Relaxed structures: Pd3AgSe6

One point defect at a time was put into Pd3AgSe6: Ag-on-Pd antisite (site 1 of 3); Se-on-Pd antisite (site 2 of 3). The perfect cell has 40 atoms. Its lattice was held, and the atoms relaxed.

A neutral Ag-on-Pd antisite (site 1 of 3) in Pd3AgSe6 (R3), 40-atom cell, relaxed in r2SCAN:
{"group": "R3", "cell": {"a": 13.108, "c": 16.962}, "sites": [["Ag", "3a", 0, 0, 0.0069], ["Ag", "3a", 0, 0, 0.2072], ["Ag", "9b", 0.1672, 0.8324, 0.337], ["Pd", "3a", 0, 0, 0.5131], ["Pd", "3a", 0, 0, 0.7082], ["Pd", "9b", 0.0012, 0.499, 0.7088], ["Pd", "9b", 0.0028, 0.501, 0.513], ["Pd", "9b", 0.1663, 0.8325, 0.5363], ["Se", "9b", 0.0098, 0.3558, 0.6065], ["Se", "9b", 0.01, 0.8567, 0.6065], ["Se", "9b", 0.011, 0.6755, 0.4441], ["Se", "9b", 0.012, 0.1769, 0.4431], ["Se", "9b", 0.0132, 0.825, 0.9413], ["Se", "9b", 0.1624, 0.0024, 0.109], ["Se", "9b", 0.1674, 0.4891, 0.443], ["Se", "9b", 0.1696, 0.6921, 0.9435]]}

A neutral Ag-on-Pd antisite (site 1 of 3) in Pd3AgSe6 (R3), 40-atom cell, relaxed in PBEsol:
{"group": "R3", "cell": {"a": 13.082, "c": 16.461}, "sites": [["Ag", "3a", 0, 0, 0.0047], ["Ag", "3a", 0, 0, 0.2082], ["Ag", "9b", 0.167, 0.3348, 0.3352], ["Pd", "3a", 0, 0, 0.5117], ["Pd", "3a", 0, 0, 0.7099], ["Pd", "9b", 0.0008, 0.4995, 0.7106], ["Pd", "9b", 0.0027, 0.501, 0.5117], ["Pd", "9b", 0.1663, 0.8327, 0.5376], ["Se", "9b", 0.0097, 0.8566, 0.6073], ["Se", "9b", 0.0099, 0.356, 0.6075], ["Se", "9b", 0.0125, 0.6765, 0.4433], ["Se", "9b", 0.0127, 0.1774, 0.4426], ["Se", "9b", 0.0131, 0.8247, 0.942], ["Se", "9b", 0.1616, 0.0028, 0.1085], ["Se", "9b", 0.1669, 0.4882, 0.4428], ["Se", "9b", 0.1694, 0.6912, 0.9435]]}

A neutral Se-on-Pd antisite (site 2 of 3) in Pd3AgSe6 (R3), 40-atom cell, relaxed in r2SCAN:
{"group": "R3", "cell": {"a": 13.108, "c": 16.962}, "sites": [["Ag", "3a", 0, 0, 0.002], ["Ag", "9b", 0.1675, 0.8319, 0.3331], ["Pd", "3a", 0, 0, 0.2033], ["Pd", "3a", 0, 0, 0.7144], ["Pd", "9b", 0.0035, 0.5017, 0.7086], ["Pd", "9b", 0.1659, 0.8323, 0.8471], ["Pd", "9b", 0.1662, 0.334, 0.5365], ["Se", "3a", 0, 0, 0.5133], ["Se", "9b", 0.0106, 0.3582, 0.6068], ["Se", "9b", 0.0107, 0.676, 0.4438], ["Se", "9b", 0.0122, 0.188, 0.4413], ["Se", "9b", 0.013, 0.8234, 0.9406], ["Se", "9b", 0.0157, 0.8582, 0.6132], ["Se", "9b", 0.156, 0.0029, 0.1102], ["Se", "9b", 0.1635, 0.4878, 0.444], ["Se", "9b", 0.1766, 0.6902, 0.941]]}

A neutral Se-on-Pd antisite (site 2 of 3) in Pd3AgSe6 (R3), 40-atom cell, relaxed in PBEsol:
{"group": "R3", "cell": {"a": 13.082, "c": 16.461}, "sites": [["Ag", "3a", 0, 0, 0.9999], ["Ag", "9b", 0.1675, 0.8318, 0.3303], ["Pd", "3a", 0, 0, 0.2049], ["Pd", "3a", 0, 0, 0.7169], ["Pd", "9b", 0.0001, 0.4997, 0.2047], ["Pd", "9b", 0.0035, 0.5021, 0.7105], ["Pd", "9b", 0.1662, 0.8326, 0.8459], ["Se", "3a", 0, 0, 0.5103], ["Se", "9b", 0.0108, 0.358, 0.6077], ["Se", "9b", 0.012, 0.6763, 0.4431], ["Se", "9b", 0.0129, 0.8235, 0.9412], ["Se", "9b", 0.0139, 0.1891, 0.44], ["Se", "9b", 0.0154, 0.8584, 0.615], ["Se", "9b", 0.1551, 0.0032, 0.1097], ["Se", "9b", 0.1626, 0.486, 0.4434], ["Se", "9b", 0.1765, 0.6903, 0.9418]]}
